Pt10PbSi (Pmmm)

Pt10PbSi was derived from Pt5Sn (Cmmm) by making a 1 + 1 superlattice of Sn and Pb (010) planes, then replacing Sn by Si.

Method
We optimised the atoms and lattice with plane-wave r2SCAN, keeping the symmetry. For comparison we relaxed it with the hybrid HSE06 and PBEsol.

Computing times, on virtual CPUs of a shared Intel Xeon server
Method | k-points | One run
r2SCAN | 8×8×3 | 3.5 min on 1 CPU
PBEsol | 8×8×3 | 2.1 min on 1 CPU
r2SCAN+rVV10 | 8×8×3 | 2.4 min on 1 CPU
HSE06 | 8×8×3 | 3.7 min on 8 CPUs
HISS | 8×8×3 | 2.4 min on 8 CPUs
One run is the wall time to compute the 12-atom cell from scratch, at fixed geometry with those k-points, plus any analysis of its bands, orbitals and charges, which differs between methods.

A machine-learned potential finds that this structure, once disturbed, distorts and gains at least 24 meV per atom. HSE06 tends to make a metal's bands too wide and its moments too large, so a GGA is often nearer to measurement. The density of states is a broadened average over interpolated bands, and can be 20% or more from the value at the Fermi level itself.

Structure
Orthorhombic, Pmmm (No. 47), with a = 3.977 Å, b = 4.017 Å, c = 11.776 Å
Pb 1f (1/2, 1/2, 0)
Si 1d (1/2, 0, 1/2)
Pt 1a (0, 0, 0), 1g (0, 1/2, 1/2), 2q (0, 0, 0.3470), 2r (0, 1/2, 0.1814), 2s (1/2, 0, 0.1765), 2t (1/2, 1/2, 0.3511)

Properties
Property | Method and value
Formation energy (eV/atom) | r2SCAN gives −0.118, HSE06 gives −0.216, PBEsol gives −0.120
Volume per atom (Å³) | r2SCAN gives 15.68, HSE06 gives 15.54, PBEsol gives 15.42
Bulk modulus (GPa) | r2SCAN gives 228, PBEsol gives 242
Density of states within 0.4 eV of E_F (states/eV per atom) | r2SCAN gives 0.74, HSE06 gives 0.54, PBEsol gives 0.78
Shear modulus (GPa) | r2SCAN gives 41, PBEsol gives 48
Debye temperature from elasticity (K) | r2SCAN gives 197, PBEsol gives 212

It has no band gap in r2SCAN, and the states at the Fermi level are mainly Pt d. It has none in HSE06 or HISS either.

Stability
At 0 K, PBEsol finds no imaginary vibration at the zone centre, though the machine-learned potential PET-MAD-S 1.6 finds it unstable, with imaginary vibration at the zone centre (down to 85i cm⁻¹).